Ir3CrO6 (Cmmm)

The starting structure is that of MnPt3O6 (Cmmm), with Mn replaced by Cr, and Pt replaced by Ir.

Method
VASP relaxed the atoms and the lattice in PBE+U, with PBE PAW potentials (O, Cr_pv, Ir), a 520 eV cutoff, Gaussian smearing of 0.05 eV, U = 3.7 eV on Cr d and 4×4×4 k-points along the computed cell's own vectors. r2SCAN was run once at that geometry, with no U, from the same starting spins. Its potential for Cr has the 3p shell in the core. The spins are collinear and spin–orbit coupling is left out, so no moment has an orbital part. An atom's moment is the part within a sphere round it, so the atoms' moments needn't add up to the cell's. In a test, such moments on V to Ni lay typically 0.2 to 0.4 μB from measured ordered moments. In a test, a search of spin orders like the one below ended with antiparallel spins for three in four known antiferromagnets, and with parallel ones for seven in eight ferromagnets.

Computing times, on virtual CPUs of a shared server
Method | k-points | Work | Runs | Total CPU time
PBE+U (VASP) | 4×4×4 | 1 cell of 20 atoms, relaxed | 10 | 3.2 h
r2SCAN (VASP) | 4×4×4 | 1 cell of 20 atoms, fixed geometry | 1 | 32 min
A total includes any relaxation, mostly from another method's geometry, and further runs for band edges, spin states, other properties or references, whose cells and meshes can differ.

In a metal, r2SCAN tends to overstate moments. The PBE+U formation energy is against the pure elements, each relaxed by the same method but with no U on Cr. It includes the fitted corrections of Wang et al. (2021) that the Materials Project uses: −0.687 eV for each O and −1.999 eV for each Cr. In a test on known compounds, such values lay typically 0.05 eV per atom from measured enthalpies, and over 0.18 in one case of ten. It doesn't show whether the crystal is stable against other compounds.

Structure
The crystal is orthorhombic (Cmmm). Its 20-atom cell in extended XYZ format, in Å:
20
Lattice="0 0 6.325 -3.6574 5.0509 -3.1625 -3.6574 -5.0509 3.1625" pbc="T T T"
O -1.357 1.386 0
O -5.957 -1.386 6.325
O -1.357 -1.386 6.325
O -5.957 1.386 0
O -3.657 -1.466 1.581
O -3.657 1.466 1.581
O -1.357 1.386 3.162
O -5.957 -1.386 3.162
O -1.357 -1.386 3.162
O -5.957 1.386 3.162
O -3.657 -1.466 4.744
O -3.657 1.466 4.744
Cr -3.657 0 0
Cr -3.657 0 3.162
Ir 0 0 0
Ir -1.829 -2.525 4.744
Ir -1.829 2.525 -1.581
Ir 0 0 3.162
Ir -1.829 -2.525 1.581
Ir -1.829 2.525 1.581

Spin moments in μB, in the same order of atoms:
PBE+U: 0.00 0.00 0.00 0.00 0.00 0.00 0.00 0.00 0.00 0.00 0.00 0.00 3.76 −3.76 −0.02 0.00 0.00 0.02 0.00 0.00
r2SCAN: −0.01 −0.01 −0.01 −0.01 0.00 0.00 0.01 0.01 0.01 0.01 0.00 0.00 3.60 −3.60 0.04 0.00 0.00 −0.04 0.00 0.00

Results
Property | Method and value
Net spin moment of the 20-atom cell | PBE+U gives 0.00 μB, r2SCAN gives 0.00 μB
Formation energy | PBE+U gives −1.227 eV/atom
Volume | PBE+U gives 11.68 Å³ per atom

In PBE+U the state given has antiparallel spins that cancel, and no gap or one of under 0.1 eV. Its spins started with sizes of 4 μB on Cr. The cell was doubled to hold this order. The crystal was first relaxed from a start with parallel spins, and two other patterns of signs were then tried at that geometry. The lower lay 20 meV per atom of Cr below the first state, so it was relaxed in its turn and is the one given. The first had parallel spins, with a net moment of 7.87 μB for this cell. An order that wasn't tried may lie lower. The relaxation kept the symmetry of the atoms and their starting spins. Any distortions of under 0.02 Å were then averaged out.